SrV2Rh2 (Fddd)

The starting structure is that of SrRh2Ga2 (Fddd), with Ga replaced by V.

VASP relaxed the atoms and the lattice in PBE, with PBE PAW potentials (V_pv, Sr_sv, Rh_pv), a 520 eV cutoff, Gaussian smearing of 0.1 eV and 6×6×6 k-points along the computed cell's own vectors. The spins are collinear and spin–orbit coupling is left out, so no moment has an orbital part. An atom's moment is the part within a sphere round it, so the atoms' moments needn't add up to the cell's. In a test, such moments on V to Ni lay typically 0.2 to 0.4 μB from measured ordered moments. In a test, a search of spin orders like the one below ended with antiparallel spins for three in four known antiferromagnets, and with parallel ones for seven in eight ferromagnets.

Computing times, on virtual CPUs of a shared server
Method | k-points | Work | Runs | Total CPU time
PBE (VASP) | 6×6×6 | 1 cell of 10 atoms, relaxed | 8 | 11 h
A total includes any relaxation, mostly from another method's geometry, and further runs for band edges, spin states, other properties or references, whose cells and meshes can differ.

The PBE formation energy is against the pure elements, each relaxed by the same method, and has no fitted corrections. In a test on known compounds, such values lay typically 0.05 eV per atom from measured enthalpies, and over 0.18 in one case of ten. It doesn't show whether the crystal is stable against other compounds.

The crystal is orthorhombic (Fddd). Its 10-atom cell in fractional coordinates:
a, b, c = 8.438, 7.115, 6.13 Å; α, β, γ = 78.77°, 55.79°, 45.44°
V 0.8132 0.1868 0.8132
V 0.1868 0.8132 0.1868
V 0.4368 0.0632 0.4368
V 0.0632 0.4368 0.0632
Sr 0.5 0.5 0.5
Sr 0.75 0.75 0.75
Rh 0.113 0.113 0.887
Rh 0.887 0.887 0.113
Rh 0.137 0.137 0.363
Rh 0.363 0.363 0.137

Spin moments in μB, in the same order of atoms:
PBE: 0.94 −0.94 −0.94 0.94 0.00 0.00 0.00 0.00 0.00 0.00

Net spin moment of the 10-atom cell: PBE gives 0.00 μB
Formation energy: PBE gives 0.007 eV/atom
Volume: PBE gives 20.40 Å³ per atom

In PBE the state given has antiparallel spins that cancel, and no gap or one of under 0.1 eV. Its spins started with sizes of 2.5 μB on V. The crystal was first relaxed from a start with parallel spins, and two other patterns of signs were then tried at that geometry. The lower lay 12 meV per atom of V below the first state, so it was relaxed in its turn and is the one given. The first had no atom with a moment of 0.1 μB or more, with a net moment of 0.00 μB for this cell. An order that wasn't tried may lie lower. The relaxation kept the symmetry of the atoms and their starting spins. Any distortions of under 0.02 Å were then averaged out.